Relaxed structures: In3Ga2Al2P7

In In3Ga2Al2P7, every P atom was replaced by As or Sb. Each began in the structure of In3Ga2Al2P7, and the atoms and the lattice relaxed within its symmetry.

In3Ga2Al2P7 (R3m), relaxed in r2SCAN:
{"group": "R3m", "cell": {"a": 3.995, "c": 68.77}, "sites": [["Al", "3a", 0, 0, 0.2869], ["Al", "3a", 0, 0, 0.9988], ["Ga", "3a", 0, 0, 0.4281], ["Ga", "3a", 0, 0, 0.8575], ["In", "3a", 0, 0, 0.1427], ["In", "3a", 0, 0, 0.572], ["In", "3a", 0, 0, 0.7133], ["P", "3a", 0, 0, 0.1055], ["P", "3a", 0, 0, 0.2527], ["P", "3a", 0, 0, 0.3939], ["P", "3a", 0, 0, 0.5349], ["P", "3a", 0, 0, 0.6761], ["P", "3a", 0, 0, 0.8233], ["P", "3a", 0, 0, 0.9643]]}

In3Ga2Al2P7 (R3m), relaxed in PBEsol:
{"group": "R3m", "cell": {"a": 3.983, "c": 68.5}, "sites": [["Al", "3a", 0, 0, 0.2869], ["Al", "3a", 0, 0, 0.9989], ["Ga", "3a", 0, 0, 0.4282], ["Ga", "3a", 0, 0, 0.8575], ["In", "3a", 0, 0, 0.1426], ["In", "3a", 0, 0, 0.5719], ["In", "3a", 0, 0, 0.7133], ["P", "3a", 0, 0, 0.1055], ["P", "3a", 0, 0, 0.2526], ["P", "3a", 0, 0, 0.3939], ["P", "3a", 0, 0, 0.5348], ["P", "3a", 0, 0, 0.6762], ["P", "3a", 0, 0, 0.8232], ["P", "3a", 0, 0, 0.9643]]}

In3Ga2Al2As7 (R3m), relaxed in r2SCAN:
{"group": "R3m", "cell": {"a": 4.141, "c": 71.235}, "sites": [["Al", "3a", 0, 0, 0.0011], ["Al", "3a", 0, 0, 0.7131], ["As", "3a", 0, 0, 0.0357], ["As", "3a", 0, 0, 0.1768], ["As", "3a", 0, 0, 0.3238], ["As", "3a", 0, 0, 0.465], ["As", "3a", 0, 0, 0.6062], ["As", "3a", 0, 0, 0.7474], ["As", "3a", 0, 0, 0.8944], ["Ga", "3a", 0, 0, 0.1425], ["Ga", "3a", 0, 0, 0.5719], ["In", "3a", 0, 0, 0.2867], ["In", "3a", 0, 0, 0.428], ["In", "3a", 0, 0, 0.8573]]}

In3Ga2Al2As7 (R3m), relaxed in PBEsol:
{"group": "R3m", "cell": {"a": 4.134, "c": 71.028}, "sites": [["Al", "3a", 0, 0, 0.2869], ["Al", "3a", 0, 0, 0.9989], ["As", "3a", 0, 0, 0.1056], ["As", "3a", 0, 0, 0.2525], ["As", "3a", 0, 0, 0.3938], ["As", "3a", 0, 0, 0.5349], ["As", "3a", 0, 0, 0.6762], ["As", "3a", 0, 0, 0.8231], ["As", "3a", 0, 0, 0.9643], ["Ga", "3a", 0, 0, 0.4282], ["Ga", "3a", 0, 0, 0.8576], ["In", "3a", 0, 0, 0.1427], ["In", "3a", 0, 0, 0.572], ["In", "3a", 0, 0, 0.7133]]}

In3Ga2Al2Sb7 (R3m), relaxed in PBEsol:
{"group": "R3m", "cell": {"a": 4.457, "c": 76.416}, "sites": [["Al", "3a", 0, 0, 0.2867], ["Al", "3a", 0, 0, 0.9992], ["Ga", "3a", 0, 0, 0.4284], ["Ga", "3a", 0, 0, 0.8575], ["In", "3a", 0, 0, 0.1427], ["In", "3a", 0, 0, 0.5717], ["In", "3a", 0, 0, 0.7136], ["Sb", "3a", 0, 0, 0.1058], ["Sb", "3a", 0, 0, 0.2519], ["Sb", "3a", 0, 0, 0.3938], ["Sb", "3a", 0, 0, 0.5348], ["Sb", "3a", 0, 0, 0.6767], ["Sb", "3a", 0, 0, 0.8229], ["Sb", "3a", 0, 0, 0.9642]]}

In3Ga2Al2As7 (R3m), held on the lattice of In3Ga2Al2P7, relaxed in r2SCAN:
{"group": "R3m", "cell": {"a": 3.995, "c": 68.771}, "sites": [["Al", "3a", 0, 0, 0.001], ["Al", "3a", 0, 0, 0.7129], ["As", "3a", 0, 0, 0.0357], ["As", "3a", 0, 0, 0.1767], ["As", "3a", 0, 0, 0.324], ["As", "3a", 0, 0, 0.4652], ["As", "3a", 0, 0, 0.6061], ["As", "3a", 0, 0, 0.7472], ["As", "3a", 0, 0, 0.8946], ["Ga", "3a", 0, 0, 0.1423], ["Ga", "3a", 0, 0, 0.5717], ["In", "3a", 0, 0, 0.287], ["In", "3a", 0, 0, 0.4282], ["In", "3a", 0, 0, 0.8576]]}

In3Ga2Al2As7 (R3m), held on the lattice of In3Ga2Al2P7, relaxed in PBEsol:
{"group": "R3m", "cell": {"a": 3.983, "c": 68.501}, "sites": [["Al", "3a", 0, 0, 0.2872], ["Al", "3a", 0, 0, 0.999], ["As", "3a", 0, 0, 0.1054], ["As", "3a", 0, 0, 0.2528], ["As", "3a", 0, 0, 0.3939], ["As", "3a", 0, 0, 0.5348], ["As", "3a", 0, 0, 0.676], ["As", "3a", 0, 0, 0.8233], ["As", "3a", 0, 0, 0.9643], ["Ga", "3a", 0, 0, 0.4284], ["Ga", "3a", 0, 0, 0.8578], ["In", "3a", 0, 0, 0.1424], ["In", "3a", 0, 0, 0.5718], ["In", "3a", 0, 0, 0.713]]}
